Relaxed structures: TiNbAl6

One point defect at a time was put into TiNbAl6: Al vacancy (next to 8 Al, 2 Nb and 2 Ti); Al vacancy (next to 8 Al, 3 Nb and 1 Ti); Al vacancy (next to 8 Al, 1 Nb and 3 Ti). The perfect cell has 24 atoms. Its lattice was held, and the atoms relaxed.

A neutral Al vacancy (next to 8 Al, 2 Nb and 2 Ti) in TiNbAl6 (C2/m), 24-atom cell, relaxed in PBE (VASP):
23
Lattice="4.7312 -5.7637 0.0042 -4.7312 -5.7637 -0.0042 3.1406 0 -7.0223" pbc="T T T"
Nb -1.582 -5.764 -7.007
Al 0.417 -7.673 -6.131
Al 5.056 -5.764 -6.148
Al 0.417 -3.854 -6.131
Al 2.36 -9.576 -5.25
Al 2.36 -1.952 -5.25
Al 4.3 -7.665 -4.41
Al -0.368 -5.764 -4.39
Al 4.3 -3.863 -4.41
Ti 1.562 -7.69 -3.49
Ti 6.298 -5.764 -3.529
Ti 1.562 -3.837 -3.49
Al 3.515 -5.764 -2.653
Al -1.199 -7.682 -2.634
Al -1.199 -3.845 -2.634
Al 0.783 -9.631 -1.771
Al 0.779 -5.764 -1.772
Al 0.783 -1.896 -1.771
Al 2.753 -7.68 -0.871
Al 2.753 -3.847 -0.871
Al -1.93 -5.764 -0.822
Nb 0.02 -7.71 -0.039
Nb 0.02 -3.818 -0.039

A neutral Al vacancy (next to 8 Al, 3 Nb and 1 Ti) in TiNbAl6 (C2/m), 24-atom cell, relaxed in PBE (VASP):
23
Lattice="4.7312 -5.7637 0.0042 -4.7312 -5.7637 -0.0042 3.1406 0 -7.0223" pbc="T T T"
Al 0.384 -7.695 -6.155
Al 0.384 -3.832 -6.155
Al 2.328 -9.654 -5.265
Al 2.44 -5.764 -5.269
Al 2.328 -1.873 -5.265
Al 4.358 -7.623 -4.463
Al 4.358 -3.904 -4.463
Al -0.379 -5.764 -4.372
Ti 1.568 -7.675 -3.522
Ti -3.155 -5.764 -3.485
Ti 1.568 -3.853 -3.522
Al -1.205 -7.741 -2.625
Al 3.55 -5.764 -2.632
Al -1.205 -3.786 -2.625
Al 0.781 -9.595 -1.791
Al 0.781 -1.932 -1.791
Al 0.787 -5.764 -1.714
Al -1.963 -5.764 -0.878
Al 2.719 -7.579 -0.781
Al 2.719 -3.949 -0.781
Nb -0.04 -7.73 -0.008
Nb -4.666 -5.764 -0.032
Nb -0.04 -3.797 -0.008

A neutral Al vacancy (next to 8 Al, 1 Nb and 3 Ti) in TiNbAl6 (C2/m), 24-atom cell, relaxed in PBE (VASP):
23
Lattice="4.7312 -5.7637 0.0042 -4.7312 -5.7637 -0.0042 3.1406 0 -7.0223" pbc="T T T"
Nb 3.134 -7.675 -7.012
Nb 3.134 -3.852 -7.012
Al 5.112 -5.764 -6.172
Al 0.349 -7.592 -6.076
Al 0.349 -3.936 -6.076
Al 2.407 -9.655 -5.249
Al 2.32 -5.764 -5.226
Al 2.407 -1.872 -5.249
Al 4.348 -7.699 -4.393
Al 4.348 -3.828 -4.393
Ti 1.601 -7.726 -3.512
Ti 6.277 -5.764 -3.489
Ti 1.601 -3.801 -3.512
Al -1.158 -7.615 -2.685
Al -1.158 -3.912 -2.685
Al 3.509 -5.764 -2.61
Al 0.779 -9.593 -1.77
Al 0.752 -5.764 -1.824
Al 0.779 -1.934 -1.77
Al 2.75 -7.743 -0.863
Al -1.985 -5.764 -0.881
Al 2.75 -3.785 -0.863
Nb 4.71 -5.764 -0.062
